Relaxed structures: InS

In InS, one S atom in 16 was replaced by Si, Ge or I. All runs used one cell of 32 atoms, in which the atoms and the lattice relaxed.

Si substituting for S in InS (Pnnm), 1 in 16, relaxed in r2SCAN:
32
Lattice="-9.9743 0.1846 0 4.9872 -0.0923 7.9424 -0.2226 10.5202 0" pbc="T T T"
In -8.965 0.695 0
In -4.349 1.39 0
S -5.29 3.723 0
S -0.588 4.349 0
Si -9.768 6.597 0
S -4.84 6.987 0
In -0.974 8.741 0
In -5.701 9.339 0
S -7.819 1.819 1.954
S -2.805 1.799 1.99
In -6.816 4.173 2.014
In -8.233 6.595 2.037
S -7.319 8.975 1.951
S -2.481 9 2.031
In -2.064 4.196 2.131
In -3.387 6.649 2.075
In 0.62 1.285 3.944
S -0.313 3.63 3.92
S 0.062 6.939 3.928
In -4.368 1.378 3.998
S -5.3 3.722 4.023
S -4.925 7.032 4.015
In -0.834 9.298 3.972
In -5.821 9.39 3.97
In 2.923 4.103 5.812
In -1.828 4.081 5.928
In -3.246 6.503 5.905
In 1.6 6.557 5.867
S 2.506 8.907 5.911
S -2.832 1.726 5.988
S 2.182 1.707 5.952
S -2.332 8.883 5.991

Si substituting for S in InS (Pnnm), 1 in 16, relaxed in PBEsol:
32
Lattice="-9.2724 0.123 0 4.6362 -0.0615 7.9155 -0.1412 10.5594 0" pbc="T T T"
In -8.37 0.663 0
In -4.012 1.355 0
S -4.713 3.76 0
S -0.436 4.336 0
Si -9.107 6.578 0
S -4.603 6.937 0
In -0.974 8.814 0
In -5.239 9.353 0
S -7.086 1.726 1.931
S -2.432 1.7 1.991
In -6.303 4.143 1.996
In -7.592 6.611 2.039
S -6.887 9.048 1.957
In -1.915 4.149 2.115
In -3.115 6.642 2.066
S -2.444 9.067 2.056
In 0.618 1.286 3.914
S -0.121 3.688 3.911
S -0.05 6.914 3.909
In -4.018 1.347 4.001
S -4.757 3.749 4.005
S -4.686 6.976 4.007
In -0.71 9.342 3.955
In -5.346 9.403 3.961
In 2.721 4.087 5.801
In 1.521 6.581 5.849
S 2.205 1.638 5.924
In -1.667 4.082 5.92
In -2.956 6.549 5.877
S 2.192 9.006 5.859
S -2.45 1.664 5.984
S -2.251 8.986 5.959

Si substituting for S in InS (Pnnm), 1 in 16, relaxed in r2SCAN+rVV10:
32
Lattice="-9.4699 0.1323 0 4.735 -0.0661 7.9239 -0.1552 10.5712 0" pbc="T T T"
In -8.583 0.7 0
In -4.087 1.353 0
S -4.87 3.738 0
S -0.463 4.349 0
Si -9.281 6.594 0
S -4.665 6.976 0
In -0.963 8.815 0
In -5.373 9.375 0
S -7.318 1.768 1.925
S -2.516 1.735 1.986
In -6.441 4.159 1.994
In -7.763 6.612 2.036
S -7.001 9.036 1.958
S -2.447 9.047 2.048
In -1.938 4.172 2.121
In -3.196 6.643 2.07
In 0.63 1.279 3.931
S -0.174 3.663 3.925
S -0.009 6.946 3.91
In -4.105 1.345 3.993
S -4.909 3.729 3.998
S -4.744 7.012 4.014
In -5.479 9.419 3.966
In -0.744 9.353 3.958
In 2.797 4.106 5.802
S 2.219 1.669 5.938
In -1.706 4.093 5.93
In -3.028 6.546 5.888
In 1.539 6.577 5.853
S 2.288 8.98 5.876
S -2.583 1.702 5.999
S -2.266 8.97 5.966

Ge substituting for S in InS (Pnnm), 1 in 16, relaxed in r2SCAN:
32
Lattice="-9.9781 0.1788 0 4.9891 -0.0894 7.9576 -0.2144 10.5235 0" pbc="T T T"
In -9.027 0.787 0
In -4.364 1.382 0
S -5.301 3.72 0
S -0.567 4.291 0
Ge -9.716 6.653 0
S -4.84 6.991 0
In -0.991 8.814 0
In -5.721 9.338 0
S -7.814 1.809 1.965
S -2.819 1.793 1.99
In -6.809 4.157 2.03
S -7.32 8.971 1.966
S -2.483 8.998 2.046
In -2.048 4.185 2.102
In -8.206 6.582 2.094
In -3.377 6.64 2.063
S -0.314 3.624 3.916
In 0.621 1.282 3.954
In -4.368 1.371 4.003
S -5.303 3.713 4.042
S 0.071 6.935 3.953
S -4.918 7.025 4.005
In -0.823 9.297 3.981
In -5.812 9.386 3.977
In -1.82 4.068 5.927
In 2.941 4.095 5.855
In -3.217 6.493 5.864
In 1.612 6.551 5.895
S 2.506 8.909 5.911
S -2.825 1.72 5.993
S 2.17 1.703 5.968
S -2.331 8.882 5.991

Ge substituting for S in InS (Pnnm), 1 in 16, relaxed in PBEsol (doubtful: it relaxed to a cell whose proportions differ from the given one's by over 8%):
32
Lattice="-9.2278 0.1145 0 4.6139 -0.0572 7.9386 -0.1297 10.567 0" pbc="T T T"
In -8.445 0.826 0
In -4.006 1.338 0
S -4.692 3.752 0
S -0.385 4.258 0
Ge -8.983 6.622 0
S -4.589 6.944 0
In -0.961 8.896 0
In -5.259 9.357 0
S -7.048 1.713 1.94
S -2.421 1.689 1.991
In -6.263 4.12 2.014
In -3.082 6.636 2.045
S -6.874 9.047 1.979
In -1.88 4.138 2.086
In -7.514 6.594 2.117
S -2.429 9.066 2.071
In 0.616 1.283 3.932
S -0.109 3.687 3.913
S -0.046 6.91 3.948
In -3.998 1.34 4.007
S -4.723 3.745 4.026
S -4.659 6.967 3.99
In -0.695 9.344 3.972
In -5.309 9.401 3.967
In -2.901 6.537 5.821
S 2.193 1.632 5.948
In -1.649 4.062 5.924
In 2.734 4.081 5.853
In 1.532 6.579 5.894
S 2.185 9.009 5.868
S -2.434 1.656 5.999
S -2.26 8.99 5.96

Ge substituting for S in InS (Pnnm), 1 in 16, relaxed in r2SCAN+rVV10:
32
Lattice="-9.4432 0.1258 0 4.7216 -0.0629 7.9424 -0.146 10.5818 0" pbc="T T T"
In -8.625 0.808 0
In -4.088 1.342 0
S -4.862 3.733 0
S -0.427 4.288 0
Ge -9.197 6.654 0
S -4.656 6.982 0
In -0.968 8.899 0
In -5.383 9.379 0
S -7.288 1.756 1.936
S -2.517 1.729 1.987
In -6.417 4.142 2.01
S -6.99 9.038 1.974
In -1.912 4.164 2.094
In -7.71 6.602 2.097
In -3.172 6.639 2.055
S -2.441 9.051 2.062
In 0.628 1.277 3.944
S -0.168 3.662 3.925
S -0.004 6.947 3.94
In -4.094 1.34 3.998
S -4.889 3.725 4.017
S -4.725 7.01 4.002
In -5.454 9.422 3.972
In -0.732 9.359 3.97
In 2.809 4.102 5.848
In -2.988 6.539 5.845
In -1.695 4.08 5.932
In 1.549 6.576 5.887
S 2.281 8.988 5.88
S -2.566 1.693 6.007
S 2.205 1.666 5.955
S -2.269 8.975 5.969

I substituting for S in InS (Pnnm), 1 in 16, relaxed in r2SCAN:
32
Lattice="-9.1716 -0.0345 0 4.5858 0.0173 8.0028 0.0457 10.9287 0" pbc="T T T"
In -8.586 1.285 0
In -4.071 1.324 0
S -4.759 3.745 0
S -0.183 3.72 0
I -8.931 7.076 0
S -4.452 7.185 0
In -5.13 9.657 0
In -0.779 9.842 0
S -7.009 1.554 1.982
S -2.488 1.672 2.009
In -6.376 4.021 2.019
In -1.762 4.111 2.005
In -2.868 6.741 1.962
S -2.16 9.214 2.038
S -6.691 9.313 2.023
In -6.94 6.791 2.384
In -4.027 1.289 4.031
In 0.559 1.306 3.972
S -4.737 3.712 4.039
S -0.151 3.729 3.964
S -4.413 7.175 3.97
S 0.173 7.193 4.033
In -5.092 9.643 4.007
In -0.506 9.66 3.996
In -2.354 6.808 5.619
S -2.423 1.571 6.021
S 2.098 1.69 5.994
In -1.79 4.038 5.984
In 2.824 4.129 5.998
In 1.718 6.758 6.04
S 2.426 9.231 5.965
S -2.105 9.33 5.98

I substituting for S in InS (Pnnm), 1 in 16, relaxed in PBEsol (doubtful: it relaxed to a cell whose proportions differ from the given one's by over 8%):
32
Lattice="-8.4479 -0.0103 0 4.2239 0.0051 7.9632 0.0128 11.011 0" pbc="T T T"
In -3.814 1.344 0
In -7.959 1.389 0
S -4.26 3.843 0
S -0.019 3.863 0
I -8.404 7.079 0
S -4.255 7.169 0
In -4.703 9.694 0
In -0.679 9.912 0
S -6.332 1.573 1.993
S -2.153 1.633 1.996
In -5.926 4.075 2.004
In -1.717 4.133 2.003
In -2.595 6.818 1.984
S -2.163 9.349 2.027
S -6.319 9.376 2.027
In -6.359 6.841 2.272
In -3.8 1.345 3.992
In 0.424 1.35 3.971
S -4.233 3.84 4.011
S -0.009 3.845 3.952
S -4.198 7.175 4.006
S 0.026 7.18 3.957
In -4.641 9.703 3.999
In -0.417 9.708 3.964
In -2.135 6.846 5.691
S -2.095 9.381 5.936
S 2.061 9.354 5.936
S -2.108 1.578 5.97
S 2.071 1.638 5.968
In -1.702 4.081 5.96
In 2.507 4.138 5.961
In 1.629 6.824 5.979

I substituting for S in InS (Pnnm), 1 in 16, relaxed in r2SCAN+rVV10:
32
Lattice="-8.6107 -0.0085 0 4.3054 0.0042 7.9894 0.0114 11.0458 0" pbc="T T T"
In -3.874 1.347 0
In -8.096 1.37 0
S -4.384 3.831 0
S -0.062 3.831 0
I -8.526 7.134 0
S -4.301 7.227 0
In -4.815 9.743 0
In -0.719 9.95 0
S -6.493 1.598 1.994
S -2.239 1.667 2.001
In -6.029 4.095 2.013
In -1.721 4.156 2.006
In -2.664 6.829 1.974
S -6.402 9.396 2.032
S -2.159 9.353 2.033
In -6.498 6.861 2.309
In -3.845 1.336 4.008
In 0.461 1.34 3.981
S -4.354 3.817 4.027
S -0.049 3.821 3.963
S -4.247 7.226 3.997
S 0.058 7.231 3.993
In -4.755 9.746 4.008
In -0.45 9.75 3.981
In -2.192 6.866 5.68
S -2.188 1.603 5.995
S 2.066 1.672 5.989
In -1.723 4.099 5.977
In 2.584 4.16 5.984
In 1.642 6.833 6.016
S -2.096 9.4 5.958
S 2.146 9.357 5.957
